Relaxed structures: Ag2CuIn

In Ag2CuIn, every Ag atom was replaced by Ni, Pd or Sn. Each began in the structure of Ag2CuIn, and the atoms and the lattice relaxed within its symmetry.

Ag2CuIn (P4/mmm), relaxed in PBEsol (VASP):
{"group": "P4/mmm", "cell": {"a": 3.985, "c": 4.14}, "sites": [["Ag", "2f", 0, 0.5, 0], ["Cu", "1d", 0.5, 0.5, 0.5], ["In", "1b", 0, 0, 0.5]]}

Ag2CuIn (P4/mmm), relaxed in vdW-DF3-opt2 (Quantum ESPRESSO):
{"group": "P4/mmm", "cell": {"a": 4.017, "c": 4.182}, "sites": [["Ag", "2f", 0, 0.5, 0], ["Cu", "1d", 0.5, 0.5, 0.5], ["In", "1b", 0, 0, 0.5]]}

Ag2CuIn (P4/mmm), relaxed in LDA (GPAW):
{"group": "P4/mmm", "cell": {"a": 3.935, "c": 4.076}, "sites": [["Ag", "2f", 0, 0.5, 0], ["Cu", "1d", 0.5, 0.5, 0.5], ["In", "1b", 0, 0, 0.5]]}

Ag2CuIn (P4/mmm), relaxed in r2SCAN+rVV10 (VASP):
{"group": "P4/mmm", "cell": {"a": 3.998, "c": 4.171}, "sites": [["Ag", "2f", 0, 0.5, 0], ["Cu", "1d", 0.5, 0.5, 0.5], ["In", "1b", 0, 0, 0.5]]}

Ni2CuIn (P4/mmm), relaxed in vdW-DF3-opt2 (Quantum ESPRESSO):
{"group": "P4/mmm", "cell": {"a": 3.819, "c": 3.553}, "sites": [["Cu", "1d", 0.5, 0.5, 0.5], ["In", "1b", 0, 0, 0.5], ["Ni", "2f", 0, 0.5, 0]]}

Ni2CuIn (P4/mmm), relaxed in r2SCAN+rVV10 (VASP):
{"group": "P4/mmm", "cell": {"a": 3.814, "c": 3.526}, "sites": [["Cu", "1d", 0.5, 0.5, 0.5], ["In", "1b", 0, 0, 0.5], ["Ni", "2f", 0, 0.5, 0]]}

Sn2CuIn (P4/mmm), unstable to distortion according to a learned potential, relaxed in r2SCAN (VASP):
{"group": "P4/mmm", "cell": {"a": 4.476, "c": 4.545}, "sites": [["Cu", "1d", 0.5, 0.5, 0.5], ["In", "1b", 0, 0, 0.5], ["Sn", "2f", 0, 0.5, 0]]}

Sn2CuIn (P4/mmm), unstable to distortion according to a learned potential, relaxed in PBEsol (VASP):
{"group": "P4/mmm", "cell": {"a": 4.435, "c": 4.511}, "sites": [["Cu", "1d", 0.5, 0.5, 0.5], ["In", "1b", 0, 0, 0.5], ["Sn", "2f", 0, 0.5, 0]]}

Sn2CuIn (P4/mmm), unstable to distortion according to a learned potential, relaxed in LDA (GPAW):
{"group": "P4/mmm", "cell": {"a": 4.398, "c": 4.416}, "sites": [["Cu", "1d", 0.5, 0.5, 0.5], ["In", "1b", 0, 0, 0.5], ["Sn", "2f", 0, 0.5, 0]]}

Pd2CuIn (P4/mmm), held on the lattice of Ag2CuIn, relaxed in r2SCAN (VASP):
{"group": "P4/mmm", "cell": {"a": 4.016, "c": 4.197}, "sites": [["Cu", "1d", 0.5, 0.5, 0.5], ["In", "1b", 0, 0, 0.5], ["Pd", "2f", 0, 0.5, 0]]}

Pd2CuIn (P4/mmm), held on the lattice of Ag2CuIn, relaxed in PBEsol (VASP):
{"group": "P4/mmm", "cell": {"a": 3.985, "c": 4.14}, "sites": [["Cu", "1d", 0.5, 0.5, 0.5], ["In", "1b", 0, 0, 0.5], ["Pd", "2f", 0, 0.5, 0]]}

Pd2CuIn (P4/mmm), held on the lattice of Ag2CuIn, relaxed in LDA (GPAW):
{"group": "P4/mmm", "cell": {"a": 3.936, "c": 4.076}, "sites": [["Cu", "1d", 0.5, 0.5, 0.5], ["In", "1b", 0, 0, 0.5], ["Pd", "2f", 0, 0.5, 0]]}
